Relaxed structures: In3Al2Sb5

In In3Al2Sb5, a fraction x of the In atoms was replaced by Ga. Every composition used one cell of 10 atoms with 3 of these sites, and the atoms and the lattice relaxed.

In3Al2Sb5 (Imm2), relaxed in PBE (VASP):
{"group": "Imm2", "cell": {"a": 4.575, "b": 22.843, "c": 6.466}, "sites": [["Al", "4d", 0, 0.4022, 0.0004], ["In", "2a", 0, 0, 0.9989], ["In", "4d", 0, 0.1995, 0.0003], ["Sb", "2b", 0, 0.5, 0.7641], ["Sb", "4d", 0, 0.0999, 0.7306], ["Sb", "4d", 0, 0.3052, 0.7623]]}

In2GaAl2Sb5 (Cm), relaxed in PBE (VASP):
{"group": "Cm", "cell": {"a": 23.442, "b": 4.516, "c": 6.384, "beta": 105.79}, "sites": [["Al", "2a", 0.1002, 0.5, 0.5976], ["Al", "2a", 0.3993, 0, 0.4003], ["Ga", "2a", 0.3005, 0.5, 0.8017], ["In", "2a", 0.2027, 0, 0.2028], ["In", "2a", 0.4974, 0.5, 0.9976], ["Sb", "2a", 0, 0.5, 0.7298], ["Sb", "2a", 0.1, 0, 0.3628], ["Sb", "2a", 0.2001, 0.5, 0.9304], ["Sb", "2a", 0.3053, 0, 0.5689], ["Sb", "2a", 0.3944, 0.5, 0.1579]]}

InGa2Al2Sb5 (Cm), relaxed in PBE (VASP):
{"group": "Cm", "cell": {"a": 23.159, "b": 4.46, "c": 6.296, "beta": 105.76}, "sites": [["Al", "2a", 0.0974, 0.5, 0.5966], ["Al", "2a", 0.4024, 0, 0.4034], ["Ga", "2a", 0.3029, 0.5, 0.8022], ["Ga", "2a", 0.4975, 0.5, 0.9986], ["In", "2a", 0.1999, 0, 0.1998], ["Sb", "2a", 0.0001, 0.5, 0.7561], ["Sb", "2a", 0.0943, 0, 0.3512], ["Sb", "2a", 0.2002, 0.5, 0.9243], ["Sb", "2a", 0.3053, 0, 0.5622], ["Sb", "2a", 0.4, 0.5, 0.1556]]}

Ga3Al2Sb5 (Imm2), relaxed in PBE (VASP):
{"group": "Imm2", "cell": {"a": 4.406, "b": 21.998, "c": 6.212}, "sites": [["Al", "4d", 0, 0.3999, 0.0003], ["Ga", "2a", 0, 0, 0.0002], ["Ga", "4d", 0, 0.2001, 0], ["Sb", "2b", 0, 0.5, 0.7497], ["Sb", "4d", 0, 0.1, 0.7503], ["Sb", "4d", 0, 0.2998, 0.7494]]}
